Orthorhombic CrNiSi from first principles

The starting structure is Materials Project mp-1103085.

VASP relaxed the atoms and the lattice in PBE, with PBE PAW potentials (Si, Cr_pv, Ni_pv), a 520 eV cutoff, Gaussian smearing of 0.1 eV and 5×7×4 k-points along the computed cell's own vectors. The spins are collinear and spin–orbit coupling is left out, so no moment has an orbital part. An atom's moment is the part within a sphere round it, so the atoms' moments needn't add up to the cell's. In a test, such moments on V to Ni lay typically 0.2 to 0.4 μB from measured ordered moments. In a test, a search of spin orders like the one below ended with antiparallel spins for three in four known antiferromagnets, and with parallel ones for seven in eight ferromagnets.

Computing times, on virtual CPUs of a shared Intel Xeon server
Method | k-points | Work | Runs | Total CPU time
PBE (VASP) | 5×7×4 | 1 cell of 12 atoms, relaxed | 10 | 3.8 h
A total includes any relaxation, mostly from another method's geometry, and further runs for band edges, spin states, other properties or references, whose cells and meshes can differ.

The PBE formation energy is against the pure elements, each relaxed by the same method, and has no fitted corrections. In a test on known compounds, such values lay typically 0.05 eV per atom from measured enthalpies, and over 0.18 in one case of ten. It doesn't show whether the crystal is stable against other compounds.

The crystal is orthorhombic (Pnma). Its 12-atom cell in POSCAR format:
CrNiSi
1.0
5.8034 0 0
0 3.6267 0
0 0 6.8863
Si Cr Ni
4 4 4
Direct
0.7675 0.25 0.1274
0.2675 0.25 0.3726
0.2325 0.75 0.8726
0.7325 0.75 0.6274
0.5225 0.25 0.8267
0.0225 0.25 0.6733
0.4775 0.75 0.1733
0.9775 0.75 0.3267
0.6521 0.25 0.4386
0.1521 0.25 0.0614
0.3479 0.75 0.5614
0.8479 0.75 0.9386

Spin moments in μB, in the same order of atoms:
PBE: −0.01 0.01 0.01 −0.01 2.26 −2.26 −2.26 2.26 −0.02 0.02 0.02 −0.02

Net spin moment of the 12-atom cell: PBE gives 0.00 μB
Formation energy: PBE gives −0.377 eV/atom
Volume: PBE gives 12.08 Å³ per atom

In PBE the state given has antiparallel spins that cancel, and no gap or one of under 0.1 eV. Its spins started with sizes of 3 μB on Cr. The crystal was first relaxed from a start with parallel spins, and two other patterns of signs were then tried at that geometry. The lower lay 7 meV per atom of Cr below the first state, so it was relaxed in its turn and is the one given. The first had parallel spins, with a net moment of 7.84 μB for this cell. So small a difference leaves the true order open. The relaxation kept the symmetry of the atoms and their starting spins. Any distortions of under 0.02 Å were then averaged out.